Relaxed structures: MgAl2Se4

In MgAl2Se4, every Al atom was replaced by Ga or In. Each began in the structure of MgAl2Se4, and the atoms and the lattice relaxed within its symmetry.

MgAl2Se4 (I-42m), relaxed in WC (GPAW):
{"group": "I-42m", "cell": {"a": 5.435, "c": 11.719}, "sites": [["Al", "4d", 0, 0.5, 0.25], ["Mg", "2a", 0, 0, 0], ["Se", "8i", 0.2267, 0.2267, 0.6258]]}

MgGa2Se4 (I-42m), relaxed in WC (GPAW):
{"group": "I-42m", "cell": {"a": 5.47, "c": 11.604}, "sites": [["Ga", "4d", 0, 0.5, 0.25], ["Mg", "2a", 0, 0, 0], ["Se", "8i", 0.2235, 0.2235, 0.6227]]}

MgIn2Se4 (I-42m), relaxed in WC (GPAW):
{"group": "I-42m", "cell": {"a": 5.762, "c": 11.64}, "sites": [["In", "4d", 0, 0.5, 0.25], ["Mg", "2a", 0, 0, 0], ["Se", "8i", 0.2257, 0.2257, 0.6119]]}

MgGa2Se4 (I-42m), held on the lattice of MgAl2Se4, relaxed in WC (GPAW):
{"group": "I-42m", "cell": {"a": 5.435, "c": 11.717}, "sites": [["Ga", "4d", 0, 0.5, 0.25], ["Mg", "2a", 0, 0, 0], ["Se", "8i", 0.2235, 0.2235, 0.6231]]}
